Relaxed structures: Ba2BiTaO6

In Ba2BiTaO6, one Bi atom in 4 was replaced by Li, Cr or Ni. All runs used one cell of 40 atoms, in which the atoms and the lattice relaxed.

Ba2BiTaO6 (C2/m), relaxed in HISS:
{"group": "C2/m", "cell": {"a": 10.408, "b": 6.015, "c": 6.073, "beta": 125.28}, "sites": [["Ba", "4i", 0.2488, 0, 0.7441], ["Bi", "2a", 0, 0, 0], ["O", "4i", 0.2289, 0.5, 0.792], ["O", "8j", 0.0341, 0.2679, 0.3065], ["Ta", "2d", 0, 0.5, 0.5]]}

Li substituting for Bi in Ba2BiTaO6 (C2/m), 1 in 4, relaxed in r2SCAN:
{"group": "C2/m", "cell": {"a": 11.981, "b": 11.881, "c": 10.362, "beta": 124.43}, "sites": [["Ba", "4i", 0.1268, 0, 0.7654], ["Ba", "4i", 0.1425, 0.5, 0.7573], ["Ba", "8j", 0.1201, 0.24, 0.2401], ["Bi", "2b", 0, 0.5, 0], ["Bi", "4h", 0, 0.2507, 0.5], ["Li", "2a", 0, 0, 0], ["O", "4i", 0.0808, 0.5, 0.2333], ["O", "4i", 0.1219, 0, 0.2865], ["O", "8j", 0.1157, 0.2568, 0.7716], ["O", "8j", 0.1343, 0.384, 0.5071], ["O", "8j", 0.1416, 0.1327, 0.0138], ["O", "8j", 0.1426, 0.3716, 0.0306], ["O", "8j", 0.1706, 0.1163, 0.5578], ["Ta", "4e", 0.25, 0.25, 0], ["Ta", "4i", 0.2487, 0.5, 0.4949]]}

Li substituting for Bi in Ba2BiTaO6 (C2/m), 1 in 4, relaxed in PBEsol:
{"group": "C2/m", "cell": {"a": 11.933, "b": 11.804, "c": 10.294, "beta": 124.42}, "sites": [["Ba", "4i", 0.1279, 0, 0.7672], ["Ba", "4i", 0.1442, 0.5, 0.7567], ["Ba", "8j", 0.1206, 0.2388, 0.2402], ["Bi", "2b", 0, 0.5, 0], ["Bi", "4h", 0, 0.2492, 0.5], ["Li", "2a", 0, 0, 0], ["O", "4i", 0.0764, 0.5, 0.2353], ["O", "4i", 0.1173, 0, 0.2874], ["O", "8j", 0.1109, 0.2573, 0.7716], ["O", "8j", 0.1386, 0.3832, 0.513], ["O", "8j", 0.1433, 0.1317, 0.0179], ["O", "8j", 0.1455, 0.371, 0.036], ["O", "8j", 0.1732, 0.1167, 0.5651], ["Ta", "4e", 0.25, 0.25, 0], ["Ta", "4i", 0.2484, 0.5, 0.4927]]}

Li substituting for Bi in Ba2BiTaO6 (C2/m), 1 in 4, relaxed in r2SCAN+rVV10:
{"group": "C2/m", "cell": {"a": 11.941, "b": 11.832, "c": 10.317, "beta": 124.47}, "sites": [["Ba", "4i", 0.1259, 0, 0.7651], ["Ba", "4i", 0.1426, 0.5, 0.7568], ["Ba", "8j", 0.12, 0.2395, 0.2403], ["Bi", "2b", 0, 0.5, 0], ["Bi", "4h", 0, 0.2497, 0.5], ["Li", "2a", 0, 0, 0], ["O", "4i", 0.0806, 0.5, 0.2341], ["O", "4i", 0.1219, 0, 0.2858], ["O", "8j", 0.1154, 0.2576, 0.7713], ["O", "8j", 0.1341, 0.3836, 0.507], ["O", "8j", 0.1407, 0.1323, 0.013], ["O", "8j", 0.1428, 0.3717, 0.0312], ["O", "8j", 0.1709, 0.1165, 0.5587], ["Ta", "4e", 0.25, 0.25, 0], ["Ta", "4i", 0.2479, 0.5, 0.4941]]}

Li substituting for Bi in Ba2BiTaO6 (C2/m), 1 in 4, relaxed in HSE06:
{"group": "C2/m", "cell": {"a": 11.95, "b": 11.852, "c": 10.348, "beta": 124.26}, "sites": [["Ba", "4i", 0.1284, 0, 0.7665], ["Ba", "4i", 0.1431, 0.5, 0.7579], ["Ba", "8j", 0.1198, 0.24, 0.2393], ["Bi", "2b", 0, 0.5, 0], ["Bi", "4h", 0, 0.2517, 0.5], ["Li", "2a", 0, 0, 0], ["O", "4i", 0.0781, 0.5, 0.2302], ["O", "4i", 0.1213, 0, 0.2892], ["O", "8j", 0.1152, 0.2567, 0.7721], ["O", "8j", 0.1337, 0.3841, 0.508], ["O", "8j", 0.1423, 0.3719, 0.0312], ["O", "8j", 0.1424, 0.1329, 0.015], ["O", "8j", 0.1736, 0.1165, 0.5613], ["Ta", "4e", 0.25, 0.25, 0], ["Ta", "4i", 0.2483, 0.5, 0.4938]]}

Li substituting for Bi in Ba2BiTaO6 (C2/m), 1 in 4, relaxed in HISS:
{"group": "C2/m", "cell": {"a": 11.902, "b": 11.792, "c": 10.3, "beta": 124.21}, "sites": [["Ba", "4i", 0.1272, 0, 0.7661], ["Ba", "4i", 0.1432, 0.5, 0.7574], ["Ba", "8j", 0.1193, 0.2388, 0.2392], ["Bi", "2b", 0, 0.5, 0], ["Bi", "4h", 0, 0.2521, 0.5], ["Li", "2a", 0, 0, 0], ["O", "4i", 0.0782, 0.5, 0.229], ["O", "4i", 0.1256, 0, 0.2922], ["O", "8j", 0.1178, 0.2582, 0.7721], ["O", "8j", 0.1296, 0.3839, 0.5047], ["O", "8j", 0.1405, 0.1328, 0.0113], ["O", "8j", 0.141, 0.3724, 0.0296], ["O", "8j", 0.1767, 0.1169, 0.5629], ["Ta", "4e", 0.25, 0.25, 0], ["Ta", "4i", 0.2446, 0.5, 0.4895]]}

Cr substituting for Bi in Ba2BiTaO6 (C2/m), 1 in 4, spin-polarized, relaxed in r2SCAN:
{"group": "C2/m", "cell": {"a": 12.048, "b": 11.961, "c": 10.355, "beta": 125.28}, "sites": [["Ba", "4i", 0.1202, 0, 0.7626], ["Ba", "4i", 0.1433, 0.5, 0.7553], ["Ba", "8j", 0.1208, 0.2386, 0.2431], ["Bi", "2b", 0, 0.5, 0], ["Bi", "4h", 0, 0.2467, 0.5], ["Cr", "2a", 0, 0, 0], ["O", "4i", 0.1267, 0, 0.237], ["O", "4i", 0.1678, 0.5, 0.2769], ["O", "8j", 0.1088, 0.1158, 0.4599], ["O", "8j", 0.1164, 0.3659, 0.9596], ["O", "8j", 0.1248, 0.1277, 0.9946], ["O", "8j", 0.1441, 0.3839, 0.503], ["O", "8j", 0.1608, 0.2347, 0.7716], ["Ta", "4e", 0.25, 0.25, 0], ["Ta", "4i", 0.2432, 0, 0.4977]]}

Cr substituting for Bi in Ba2BiTaO6 (C2/m), 1 in 4, spin-polarized, relaxed in PBEsol:
{"group": "C2/m", "cell": {"a": 11.982, "b": 11.891, "c": 10.306, "beta": 125.41}, "sites": [["Ba", "4i", 0.1191, 0, 0.7645], ["Ba", "4i", 0.1435, 0.5, 0.7549], ["Ba", "8j", 0.1205, 0.2372, 0.2422], ["Bi", "2b", 0, 0.5, 0], ["Bi", "4h", 0, 0.2472, 0.5], ["Cr", "2a", 0, 0, 0], ["O", "4i", 0.1289, 0, 0.2358], ["O", "4i", 0.1723, 0.5, 0.2768], ["O", "8j", 0.1071, 0.1162, 0.453], ["O", "8j", 0.1126, 0.366, 0.9515], ["O", "8j", 0.1237, 0.1273, 0.9935], ["O", "8j", 0.141, 0.3839, 0.5006], ["O", "8j", 0.1652, 0.2314, 0.7719], ["Ta", "4e", 0.25, 0.25, 0], ["Ta", "4i", 0.2433, 0, 0.4982]]}

Cr substituting for Bi in Ba2BiTaO6 (C2/m), 1 in 4, spin-polarized, relaxed in r2SCAN+rVV10:
{"group": "C2/m", "cell": {"a": 12.017, "b": 11.917, "c": 10.315, "beta": 125.4}, "sites": [["Ba", "4i", 0.1207, 0, 0.7625], ["Ba", "4i", 0.1413, 0.5, 0.7538], ["Ba", "8j", 0.1211, 0.2397, 0.2437], ["Bi", "2b", 0, 0.5, 0], ["Bi", "4h", 0, 0.2473, 0.5], ["Cr", "2a", 0, 0, 0], ["O", "4i", 0.1282, 0, 0.2383], ["O", "4i", 0.1688, 0.5, 0.2762], ["O", "8j", 0.1089, 0.1161, 0.4596], ["O", "8j", 0.1155, 0.3662, 0.9574], ["O", "8j", 0.1243, 0.1276, 0.9941], ["O", "8j", 0.1421, 0.3837, 0.4998], ["O", "8j", 0.1619, 0.2338, 0.7713], ["Ta", "4e", 0.25, 0.25, 0], ["Ta", "4i", 0.2427, 0, 0.4971]]}

Cr substituting for Bi in Ba2BiTaO6 (C2/m), 1 in 4, spin-polarized, relaxed in HSE06:
{"group": "C2/m", "cell": {"a": 12.038, "b": 11.938, "c": 10.325, "beta": 125.13}, "sites": [["Ba", "4i", 0.1198, 0, 0.7628], ["Ba", "4i", 0.1473, 0.5, 0.7576], ["Ba", "8j", 0.1204, 0.2372, 0.2426], ["Bi", "2b", 0, 0.5, 0], ["Bi", "4h", 0, 0.2457, 0.5], ["Cr", "2a", 0, 0, 0], ["O", "4i", 0.1242, 0, 0.2354], ["O", "4i", 0.1686, 0.5, 0.2771], ["O", "8j", 0.1063, 0.1155, 0.4593], ["O", "8j", 0.116, 0.3658, 0.9586], ["O", "8j", 0.1255, 0.1277, 0.9957], ["O", "8j", 0.1488, 0.3834, 0.5067], ["O", "8j", 0.1614, 0.2338, 0.7718], ["Ta", "4e", 0.25, 0.25, 0], ["Ta", "4i", 0.2425, 0, 0.4982]]}

Cr substituting for Bi in Ba2BiTaO6 (C2/m), 1 in 4, spin-polarized, relaxed in HISS:
{"group": "C2/m", "cell": {"a": 12.024, "b": 11.891, "c": 10.266, "beta": 125.15}, "sites": [["Ba", "4i", 0.1215, 0, 0.7627], ["Ba", "4i", 0.1468, 0.5, 0.7568], ["Ba", "8j", 0.1208, 0.239, 0.2437], ["Bi", "2b", 0, 0.5, 0], ["Bi", "4h", 0, 0.2454, 0.5], ["Cr", "2a", 0, 0, 0], ["O", "4i", 0.1228, 0, 0.2367], ["O", "4i", 0.1686, 0.5, 0.2768], ["O", "8j", 0.1052, 0.1156, 0.4619], ["O", "8j", 0.1166, 0.366, 0.9589], ["O", "8j", 0.1262, 0.1278, 0.9971], ["O", "8j", 0.152, 0.3829, 0.5071], ["O", "8j", 0.1609, 0.2331, 0.7715], ["Ta", "4e", 0.25, 0.25, 0], ["Ta", "4i", 0.2405, 0, 0.4967]]}

Ni substituting for Bi in Ba2BiTaO6 (C2/m), 1 in 4, spin-polarized, relaxed in r2SCAN:
{"group": "C2/m", "cell": {"a": 12.034, "b": 11.973, "c": 10.34, "beta": 125.58}, "sites": [["Ba", "4i", 0.1167, 0, 0.7585], ["Ba", "4i", 0.1433, 0.5, 0.7636], ["Ba", "8j", 0.1206, 0.239, 0.2397], ["Bi", "2b", 0, 0.5, 0], ["Bi", "4h", 0, 0.2525, 0.5], ["Ni", "2a", 0, 0, 0], ["O", "4i", 0.1072, 0.5, 0.2749], ["O", "4i", 0.115, 0, 0.2535], ["O", "8j", 0.1106, 0.2611, 0.767], ["O", "8j", 0.1354, 0.1313, 0.0082], ["O", "8j", 0.1425, 0.1165, 0.5118], ["O", "8j", 0.1483, 0.3822, 0.5336], ["O", "8j", 0.1534, 0.366, 0.0356], ["Ta", "4e", 0.25, 0.25, 0], ["Ta", "4i", 0.2497, 0.5, 0.504]]}

Ni substituting for Bi in Ba2BiTaO6 (C2/m), 1 in 4, spin-polarized, relaxed in PBEsol:
{"group": "C2/m", "cell": {"a": 11.988, "b": 11.912, "c": 10.271, "beta": 125.64}, "sites": [["Ba", "4i", 0.1153, 0, 0.758], ["Ba", "4i", 0.1465, 0.5, 0.7656], ["Ba", "8j", 0.1201, 0.2372, 0.2389], ["Bi", "2b", 0, 0.5, 0], ["Bi", "4h", 0, 0.2526, 0.5], ["Ni", "2a", 0, 0, 0], ["O", "4i", 0.1023, 0.5, 0.2754], ["O", "4i", 0.111, 0, 0.2494], ["O", "8j", 0.1059, 0.2654, 0.7677], ["O", "8j", 0.1351, 0.1308, 0.0088], ["O", "8j", 0.1429, 0.1164, 0.5129], ["O", "8j", 0.1529, 0.3821, 0.5414], ["O", "8j", 0.1585, 0.3662, 0.045], ["Ta", "4e", 0.25, 0.25, 0], ["Ta", "4i", 0.2488, 0.5, 0.5036]]}

Ni substituting for Bi in Ba2BiTaO6 (C2/m), 1 in 4, spin-polarized, relaxed in r2SCAN+rVV10:
{"group": "C2/m", "cell": {"a": 11.998, "b": 11.926, "c": 10.299, "beta": 125.58}, "sites": [["Ba", "4i", 0.1167, 0, 0.7577], ["Ba", "4i", 0.1433, 0.5, 0.7638], ["Ba", "8j", 0.1207, 0.2396, 0.24], ["Bi", "2b", 0, 0.5, 0], ["Bi", "4h", 0, 0.2522, 0.5], ["Ni", "2a", 0, 0, 0], ["O", "4i", 0.1058, 0.5, 0.2744], ["O", "4i", 0.1146, 0, 0.2536], ["O", "8j", 0.1097, 0.2618, 0.7666], ["O", "8j", 0.1351, 0.1311, 0.0083], ["O", "8j", 0.1431, 0.1166, 0.5138], ["O", "8j", 0.1485, 0.3818, 0.5338], ["O", "8j", 0.1544, 0.3662, 0.0373], ["Ta", "4e", 0.25, 0.25, 0], ["Ta", "4i", 0.2495, 0.5, 0.504]]}

Ni substituting for Bi in Ba2BiTaO6 (C2/m), 1 in 4, spin-polarized, relaxed in HSE06:
{"group": "C2/m", "cell": {"a": 12.011, "b": 11.957, "c": 10.323, "beta": 125.55}, "sites": [["Ba", "4i", 0.1201, 0, 0.7636], ["Ba", "4i", 0.1429, 0.5, 0.7598], ["Ba", "8j", 0.1188, 0.2384, 0.2392], ["Bi", "2b", 0, 0.5, 0], ["Bi", "4h", 0, 0.247, 0.5], ["Ni", "2a", 0, 0, 0], ["O", "4i", 0.1391, 0, 0.2544], ["O", "4i", 0.1691, 0.5, 0.2757], ["O", "8j", 0.1138, 0.1181, 0.4659], ["O", "8j", 0.1173, 0.3657, 0.963], ["O", "8j", 0.1274, 0.1314, 0.9915], ["O", "8j", 0.1309, 0.3833, 0.4882], ["O", "8j", 0.1569, 0.2385, 0.7666], ["Ta", "4e", 0.25, 0.25, 0], ["Ta", "4i", 0.246, 0, 0.4963]]}

Ni substituting for Bi in Ba2BiTaO6 (C2/m), 1 in 4, spin-polarized, relaxed in HISS:
{"group": "C2/m", "cell": {"a": 11.969, "b": 11.913, "c": 10.283, "beta": 125.53}, "sites": [["Ba", "4i", 0.1209, 0, 0.7638], ["Ba", "4i", 0.1423, 0.5, 0.759], ["Ba", "8j", 0.1191, 0.2392, 0.2396], ["Bi", "2b", 0, 0.5, 0], ["Bi", "4h", 0, 0.2468, 0.5], ["Ni", "2a", 0, 0, 0], ["O", "4i", 0.1376, 0, 0.2547], ["O", "4i", 0.1678, 0.5, 0.2755], ["O", "8j", 0.1143, 0.1183, 0.4684], ["O", "8j", 0.1182, 0.3657, 0.9648], ["O", "8j", 0.128, 0.1315, 0.9929], ["O", "8j", 0.132, 0.3833, 0.4894], ["O", "8j", 0.1552, 0.2386, 0.7662], ["Ta", "4e", 0.25, 0.25, 0], ["Ta", "4i", 0.2455, 0, 0.496]]}
